Crystal record: MnTiNbAu (P4mm)

MnTiNbAu was derived from HfTiNbAu (P4mm) by replacing Hf by Mn.

Our DFT code relaxed the cell in r2SCAN, with our DFT code's soft PAW datasets, plane waves to 500 eV, Gaussian smearing of 0.1 eV. A copy was also relaxed with the hybrid HSE06 (our DFT code), PBEsol (our DFT code) and the machine-learned potential PET-OMat-S.

Computing times, on virtual CPUs of a shared Intel Xeon server
Method | k-points | One run
r2SCAN (our DFT code) | 11×11×6 | 91 s on 2 CPUs
PBEsol (our DFT code) | 11×11×6 | 1.7 min on 1 CPU
r2SCAN+SOC (VASP) | 11×11×6 | not given
rSCAN (VASP) | 11×11×6 | not given
HSE06 (our DFT code) | 9×9×5 | 97 s on 6 CPUs
PET-OMat-S | n/a | under 1 s on 1 CPU
PBEsol+DMFT (w2dynamics) | 16×16×8 | not given
One run is the wall time to compute the 4-atom cell from scratch, at fixed geometry with those k-points, plus any analysis of its bands, orbitals and charges, which differs between methods. DMFT's k-points and times are for primitive cells, which can have fewer atoms, and one run covers its bands and all the iterations of its loop.

r2SCAN tends to overstate a metal's moments. The formation energy's elemental references include antiferromagnetic fcc Mn. HSE06 tends to make a metal's bands too wide and its moments too large, so a GGA is often nearer to measurement. The density of states is a broadened average over interpolated bands, and can be 20% or more from the value at the Fermi level itself. Bulk MnTiNbAu was computed with parallel spins. At its relaxed geometry under PBEsol, the lower of two antiparallel starts ends within 15 meV per magnetic atom, so the true order is left open. That test may not hold for r2SCAN, which finds much larger moments.

The crystal is tetragonal (P4mm). Its primitive cell in POSCAR format:
MnTiNbAu
1.0
3.2651 0 0
0 3.2651 0
0 0 6.1999
Ti Nb Mn Au
1 1 1 1
Direct
0 0 0.4971
0.5 0.5 0.2357
0 0 0.0048
0.5 0.5 0.745

At 0 K, r2SCAN finds no imaginary vibration at the zone centre.

Property | r2SCAN | HSE06 | PBEsol | PET-OMat-S
Formation energy (eV/atom) | −0.250 | −0.199 | −0.160 | −0.176
Spin moment per atom (μB) | 0.70 | 0.72 | 0.56 | n/a
Volume per atom (Å³) | 16.52 | 16.91 | 15.61 | 16.40
Bulk modulus (GPa) | n/a | n/a | 156 | 135
Density of states at E_F (states/eV per atom) | 0.70 | 0.54 | 0.81 | n/a
Shear modulus (GPa) | n/a | n/a | 63 | 51
Debye temperature from elasticity (K) | n/a | n/a | 328 | 299

It has no band gap in r2SCAN. It has none in HSE06 either. Dynamical mean-field theory (PBEsol+DMFT in w2dynamics; U = 6 eV and J = 0.76 eV on Mn d; U = 3 eV and J = 0.48 eV on Nb d; U = 3.7 eV and J = 0.57 eV on Ti d) describes the paramagnet at 600 K. Such results depend on U and J. The paramagnet is a bad metal, in which d electrons of Mn scatter too strongly to form quasiparticles, so it has no mass enhancement. It has unscreened d moments of up to 2.9 μB.